Relaxed structures: Sr2GeO4

In Sr2GeO4, one O atom in 16 (site 1 of 4) was replaced by P, S or Se. All runs used one cell of 28 atoms, in which the atoms and the lattice relaxed.

Sr2GeO4 (P21/c), relaxed in r2SCAN+rVV10:
{"group": "P2_1/c", "cell": {"a": 5.811, "b": 7.192, "c": 11.041, "beta": 116.91}, "sites": [["Ge", "4e", 0.3468, 0.2168, 0.582], ["O", "4e", 0.1433, 0.1691, 0.1384], ["O", "4e", 0.2627, 0.171, 0.9243], ["O", "4e", 0.2767, 0.5188, 0.062], ["O", "4e", 0.3259, 0.7457, 0.3086], ["Sr", "4e", 0.0196, 0.0022, 0.3006], ["Sr", "4e", 0.3, 0.6521, 0.5716]]}

P substituting for O (site 1 of 4) in Sr2GeO4 (P21/c), 1 in 16, spin-polarized, relaxed in HSE06:
28
Lattice="5.9604 0.0582 -0.2142 0.0747 7.2553 0.0441 0.4711 0.0692 10.267" pbc="T T T"
O 1.188 3.523 0.61
Sr 1.276 1.155 0.66
O 4.016 1.317 0.665
Ge 1.46 5.217 0.865
O 5.973 6.002 1.34
O 2.916 5.526 1.814
Sr 4.727 3.638 1.917
Sr 4.563 7.271 2.933
O 0.397 1.752 3.089
O 3.167 2.508 3.597
O 5.275 4.903 4.106
Ge 1.764 1.574 4.189
Sr 1.959 4.823 4.328
O 2.412 7.202 4.48
O 5.304 0.224 5.305
Sr 4.868 2.515 5.429
O 1.383 2.365 5.729
Ge 5.303 5.776 5.669
O 0.897 5.289 6.602
P 3.79 4.969 7.073
Sr 1.668 0.248 7.197
Sr 1.406 3.66 8.344
O 6.001 1.511 8.551
O 3.087 1.777 8.57
Ge 4.586 2.214 9.349
O 4.909 3.909 9.601
O 2.122 6.179 9.621
Sr 4.67 6.309 9.725

P substituting for O (site 1 of 4) in Sr2GeO4 (P21/c), 1 in 16, spin-polarized, relaxed in PBEsol:
28
Lattice="5.9272 0.0702 -0.204 0.0896 7.2563 0.0569 0.4788 0.0894 10.069" pbc="T T T"
O 1.316 3.524 0.51
O 3.893 1.333 0.646
Sr 1.303 1.163 0.694
Ge 1.5 5.232 0.825
O 5.948 5.974 1.337
O 2.937 5.552 1.827
Sr 4.667 3.656 1.929
Sr 4.533 7.28 2.911
O 0.351 1.739 2.976
O 3.098 2.567 3.587
O 5.227 4.915 4.019
Ge 1.676 1.608 4.148
Sr 1.93 4.859 4.244
O 2.413 7.248 4.476
O 5.3 0.234 5.209
Sr 4.663 2.448 5.53
Ge 5.268 5.771 5.6
O 1.255 2.404 5.688
O 0.928 5.294 6.5
P 3.755 5.005 7.01
Sr 1.68 0.218 7.06
O 3.259 1.831 8.106
Sr 1.424 3.59 8.099
O 6.091 1.487 8.475
Ge 4.617 2.248 9.138
O 4.979 3.951 9.385
O 2.194 6.322 9.444
Sr 4.729 6.368 9.532

P substituting for O (site 1 of 4) in Sr2GeO4 (P21/c), 1 in 16, spin-polarized, relaxed in r2SCAN:
28
Lattice="5.9301 0.056 -0.2268 0.0718 7.2502 0.0472 0.447 0.0736 10.2639" pbc="T T T"
O 1.198 3.51 0.639
Sr 1.268 1.138 0.68
O 4.024 1.327 0.673
Ge 1.45 5.214 0.851
O 5.952 6.007 1.348
O 2.918 5.568 1.768
Sr 4.695 3.642 1.904
Sr 4.524 7.278 2.931
O 0.366 1.779 3.117
O 3.146 2.495 3.571
O 5.188 4.909 4.081
Ge 1.748 1.572 4.196
Sr 1.934 4.809 4.298
O 2.382 7.186 4.477
O 5.283 0.231 5.308
Sr 4.835 2.526 5.422
O 1.4 2.371 5.743
Ge 5.244 5.771 5.657
O 0.879 5.254 6.567
P 3.756 4.963 7.077
Sr 1.638 0.229 7.189
Sr 1.374 3.655 8.343
O 5.949 1.5 8.536
O 3.037 1.756 8.593
Ge 4.545 2.219 9.345
O 4.876 3.919 9.581
O 2.035 6.154 9.58
Sr 4.641 6.333 9.705

P substituting for O (site 1 of 4) in Sr2GeO4 (P21/c), 1 in 16, spin-polarized, relaxed in r2SCAN+rVV10:
28
Lattice="5.8888 0.0584 -0.227 0.0745 7.2217 0.0511 0.4414 0.0794 10.211" pbc="T T T"
O 1.204 3.485 0.649
Sr 1.259 1.121 0.69
O 4.01 1.33 0.678
Ge 1.445 5.192 0.84
O 5.921 5.991 1.358
O 2.913 5.572 1.744
Sr 4.666 3.637 1.892
Sr 4.489 7.263 2.924
O 0.351 1.785 3.11
O 3.126 2.484 3.542
O 5.126 4.894 4.058
Ge 1.732 1.568 4.182
Sr 1.917 4.786 4.259
O 2.366 7.153 4.465
O 5.25 0.241 5.289
Sr 4.793 2.527 5.407
Ge 5.2 5.753 5.633
O 1.404 2.375 5.728
O 0.881 5.224 6.52
Sr 1.63 0.22 7.148
P 3.729 4.942 7.063
Sr 1.353 3.637 8.296
O 5.905 1.491 8.484
O 3.009 1.745 8.552
Ge 4.512 2.224 9.296
O 4.852 3.922 9.526
O 1.992 6.132 9.511
Sr 4.627 6.337 9.649

S substituting for O (site 1 of 4) in Sr2GeO4 (P21/c), 1 in 16, relaxed in HSE06:
28
Lattice="6.0382 0.0513 -0.1563 0.0632 7.2938 -0.0245 0.574 -0.0262 9.9735" pbc="T T T"
O 1.445 3.551 0.444
O 3.962 1.269 0.63
Sr 1.414 1.152 0.688
Ge 1.662 5.247 0.755
O 0.161 5.916 1.424
O 3.039 5.472 1.85
Sr 4.805 3.639 1.899
Sr 4.622 7.287 2.764
O 0.378 1.777 2.951
O 3.132 2.54 3.578
Sr 1.92 4.887 4.006
Ge 1.696 1.622 4.117
O 5.506 4.827 4.126
O 2.301 7.276 4.325
O 5.226 0.15 5.198
Sr 4.758 2.43 5.529
Ge 5.271 5.773 5.599
O 1.246 2.351 5.67
S 3.471 4.99 6.496
O 6.452 5.514 6.867
Sr 1.817 0.133 6.994
O 3.548 1.762 7.923
Sr 1.546 3.5 7.998
O 6.354 1.299 8.48
Ge 4.853 2.055 9.06
Sr 5.069 6.102 9.087
O 5.239 3.731 9.325
O 2.559 6.213 9.316

S substituting for O (site 1 of 4) in Sr2GeO4 (P21/c), 1 in 16, relaxed in PBEsol:
28
Lattice="5.9905 0.0496 -0.1512 0.0612 7.2486 -0.0207 0.576 -0.0211 9.904" pbc="T T T"
O 1.436 3.501 0.457
O 3.924 1.252 0.649
Sr 1.392 1.123 0.691
Ge 1.645 5.212 0.749
O 6.122 5.943 1.261
O 3.027 5.453 1.847
Sr 4.767 3.618 1.883
Sr 4.577 7.246 2.759
O 0.353 1.767 2.925
O 3.133 2.528 3.541
Sr 1.909 4.838 3.989
Ge 1.685 1.609 4.09
O 5.45 4.788 4.077
O 2.307 7.212 4.315
O 5.228 0.177 5.167
Sr 4.722 2.438 5.496
O 1.249 2.367 5.647
Ge 5.229 5.74 5.568
S 3.433 4.959 6.474
O 6.418 5.469 6.842
Sr 1.808 0.131 6.937
O 3.508 1.749 7.849
Sr 1.528 3.469 7.951
O 6.321 1.278 8.423
Ge 4.812 2.05 8.999
Sr 5.042 6.09 9.027
O 2.539 6.189 9.228
O 5.214 3.733 9.257

S substituting for O (site 1 of 4) in Sr2GeO4 (P21/c), 1 in 16, relaxed in r2SCAN:
28
Lattice="6.0198 0.0455 -0.1657 0.0562 7.281 -0.0257 0.5564 -0.0282 9.9627" pbc="T T T"
O 1.436 3.523 0.48
O 3.963 1.247 0.624
Sr 1.402 1.122 0.699
Ge 1.645 5.23 0.751
O 0.155 5.908 1.443
O 3.038 5.487 1.819
Sr 4.783 3.628 1.881
Sr 4.595 7.274 2.771
O 0.357 1.785 2.961
O 3.13 2.53 3.544
Sr 1.892 4.864 3.982
Ge 1.693 1.62 4.106
O 5.448 4.824 4.098
O 2.295 7.258 4.306
O 5.247 0.159 5.214
Sr 4.74 2.442 5.52
Ge 5.234 5.759 5.588
O 1.262 2.372 5.657
S 3.436 4.989 6.483
O 6.419 5.466 6.845
Sr 1.782 0.129 6.967
O 3.508 1.738 7.916
Sr 1.535 3.489 8.002
O 6.319 1.285 8.451
Ge 4.82 2.044 9.042
Sr 5.029 6.103 9.072
O 5.204 3.724 9.297
O 2.488 6.177 9.278

S substituting for O (site 1 of 4) in Sr2GeO4 (P21/c), 1 in 16, relaxed in r2SCAN+rVV10:
28
Lattice="5.9828 0.0437 -0.171 0.0539 7.2453 -0.0272 0.5431 -0.0303 9.9238" pbc="T T T"
O 1.424 3.489 0.498
O 3.94 1.23 0.618
Sr 1.387 1.096 0.702
Ge 1.631 5.197 0.745
O 0.153 5.883 1.453
O 3.028 5.474 1.797
Sr 4.752 3.61 1.865
Sr 4.561 7.241 2.764
O 0.344 1.779 2.95
O 3.117 2.517 3.514
Sr 1.871 4.832 3.953
Ge 1.685 1.613 4.086
O 5.394 4.801 4.068
O 2.291 7.218 4.285
O 5.24 0.169 5.201
Sr 4.707 2.443 5.497
O 1.261 2.376 5.631
Ge 5.195 5.732 5.562
S 3.396 4.97 6.454
O 6.368 5.42 6.82
Sr 1.751 0.127 6.929
O 3.472 1.719 7.874
Sr 1.523 3.469 7.98
O 6.273 1.272 8.408
Ge 4.778 2.031 9.001
Sr 4.985 6.081 9.032
O 2.439 6.124 9.219
O 5.155 3.71 9.253

Se substituting for O (site 1 of 4) in Sr2GeO4 (P21/c), 1 in 16, relaxed in HSE06:
28
Lattice="6.0784 0.0856 -0.2187 0.1061 7.3633 -0.0235 0.4728 -0.02 9.9755" pbc="T T T"
O 1.602 3.616 0.345
O 3.992 1.294 0.608
Sr 1.453 1.211 0.688
Ge 1.745 5.313 0.694
O 0.281 5.886 1.518
O 3.157 5.57 1.749
Sr 4.78 3.669 1.897
Sr 4.728 7.339 2.696
O 0.33 1.791 2.927
O 3.022 2.739 3.578
Sr 1.88 5.109 3.832
Ge 1.652 1.72 4.102
O 5.568 4.872 4.09
O 2.329 0.112 4.249
O 5.346 0.114 5.122
Sr 4.676 2.372 5.484
Ge 5.317 5.812 5.56
O 1.13 2.307 5.689
Se 3.381 5.039 6.462
O 6.413 5.598 6.913
Sr 1.656 0.155 7.003
O 3.488 1.783 7.89
Sr 1.402 3.478 7.978
O 6.285 1.35 8.453
Ge 4.779 2.096 9.04
Sr 5.012 6.158 9.077
O 5.209 3.764 9.326
O 2.481 6.374 9.32

Se substituting for O (site 1 of 4) in Sr2GeO4 (P21/c), 1 in 16, relaxed in PBEsol:
28
Lattice="6.0298 0.0864 -0.2171 0.1072 7.3096 -0.0195 0.4693 -0.0146 9.9096" pbc="T T T"
O 1.607 3.553 0.358
O 3.954 1.274 0.623
Sr 1.43 1.174 0.692
Ge 1.728 5.267 0.683
O 0.254 5.849 1.511
O 3.142 5.556 1.742
Sr 4.741 3.648 1.878
Sr 4.686 7.292 2.692
O 0.307 1.772 2.899
O 3.021 2.733 3.538
Sr 1.866 5.064 3.812
O 5.507 4.827 4.04
Ge 1.64 1.711 4.078
O 2.344 0.104 4.252
O 5.358 0.138 5.084
Sr 4.635 2.374 5.448
Ge 5.273 5.773 5.529
O 1.125 2.33 5.668
Se 3.341 4.999 6.44
Sr 1.642 0.156 6.942
O 6.373 5.555 6.894
O 3.438 1.766 7.816
Sr 1.381 3.444 7.936
O 6.241 1.33 8.394
Ge 4.728 2.093 8.979
Sr 4.981 6.148 9.021
O 2.455 6.336 9.23
O 5.18 3.765 9.261

Se substituting for O (site 1 of 4) in Sr2GeO4 (P21/c), 1 in 16, relaxed in r2SCAN:
28
Lattice="6.0626 0.0781 -0.2216 0.097 7.3464 -0.0228 0.4663 -0.0196 9.963" pbc="T T T"
O 1.597 3.587 0.38
O 3.989 1.279 0.611
Sr 1.441 1.18 0.701
Ge 1.726 5.295 0.69
O 0.266 5.88 1.523
O 3.145 5.585 1.729
Sr 4.761 3.659 1.881
Sr 4.699 7.323 2.707
O 0.312 1.791 2.936
O 3.022 2.729 3.547
Sr 1.861 5.08 3.822
Ge 1.65 1.718 4.096
O 5.52 4.858 4.067
O 2.334 0.111 4.255
O 5.366 0.117 5.128
Sr 4.663 2.375 5.475
Ge 5.292 5.792 5.553
O 1.143 2.334 5.68
Se 3.361 5.023 6.457
O 6.393 5.559 6.9
Sr 1.648 0.151 6.979
O 3.455 1.761 7.887
Sr 1.393 3.463 7.981
O 6.255 1.325 8.429
Ge 4.756 2.085 9.025
Sr 4.996 6.165 9.065
O 5.193 3.755 9.297
O 2.431 6.342 9.283

Se substituting for O (site 1 of 4) in Sr2GeO4 (P21/c), 1 in 16, relaxed in r2SCAN+rVV10:
28
Lattice="6.0275 0.0758 -0.2215 0.0943 7.3049 -0.0212 0.4624 -0.0176 9.9238" pbc="T T T"
O 1.589 3.548 0.401
O 3.966 1.267 0.612
Sr 1.425 1.15 0.706
Ge 1.712 5.258 0.686
O 0.257 5.854 1.521
O 3.128 5.57 1.717
Sr 4.733 3.641 1.867
Sr 4.665 7.286 2.707
O 0.303 1.782 2.927
O 3.014 2.71 3.518
Sr 1.847 5.04 3.809
O 5.472 4.833 4.041
Ge 1.643 1.709 4.079
O 2.329 0.106 4.25
O 5.355 0.128 5.114
Sr 4.638 2.374 5.452
Ge 5.259 5.763 5.532
O 1.146 2.345 5.657
Se 3.336 4.994 6.44
Sr 1.638 0.151 6.942
O 6.358 5.517 6.874
O 3.422 1.746 7.854
Sr 1.384 3.441 7.961
O 6.211 1.306 8.39
Ge 4.721 2.077 8.989
Sr 4.972 6.15 9.031
O 2.399 6.292 9.228
O 5.163 3.744 9.255
